Trigonal Pd9HfPb2 from first principles

This crystal was built from Pd3Sn (Pm-3m) by replacing 66.7% of the Sn by Pb in an ordered pattern, then replacing Sn by Hf.

Method
We optimised the atoms and lattice with plane-wave r2SCAN in VASP, keeping the symmetry. For comparison we relaxed it with PBEsol (VASP) and the machine-learned potential PET-OMat-S.

Computing times, on virtual CPUs of a shared Intel Xeon server
Method | k-points | One run
r2SCAN (VASP) | 6×6×5 | not given
r2SCAN (GPAW) | 6×6×5 | 24 min on 8 CPUs
PBEsol (VASP) | 6×6×5 | not given
mBEEF (VASP) | 6×6×5 | not given
r2SCAN+rVV10 (VASP) | 6×6×5 | not given
PET-OMat-S | n/a | under 1 s on 1 CPU
One run is the wall time to compute the 12-atom cell from scratch, at fixed geometry with those k-points, plus any analysis of its bands, orbitals and charges, which differs between methods.

The density of states is a broadened average over interpolated bands, and can be 20% or more from the value at the Fermi level itself.

Structure
The crystal is trigonal (P-3m1). Its primitive cell in extended XYZ format, in Å:
12
Lattice="4.0456 0 4.0456 0 4.0456 4.0456 -4.0458 -4.0458 4.0458" pbc="T T T"
Pd 0.008 -1.974 10.065
Pd -0.008 1.974 6.118
Pd 0 -2.023 6.069
Pd -1.974 0.008 10.065
Pd 1.974 -0.008 6.118
Pd -2.023 0 6.069
Pd -2.023 -2.023 4.046
Pd -1.974 -1.974 8.084
Pd 1.974 1.974 8.099
Pb -0.004 -0.004 0.004
Pb 0.004 0.004 4.042
Hf 0 0 8.091

Properties
Formation energy (eV/atom): r2SCAN gives −0.496, PBEsol gives −0.491, PET-OMat-S gives −0.469
Volume per atom (Å³): r2SCAN gives 16.55, PBEsol gives 16.11, PET-OMat-S gives 16.98
Bulk modulus (GPa): PET-OMat-S gives 133
Density of states within 0.4 eV of E_F (states/eV per atom): r2SCAN gives 0.22, PBEsol gives 0.26

It has no band gap in r2SCAN.

Stability
At 0 K, PET-OMat-S finds no imaginary vibration in a supercell of 48 atoms.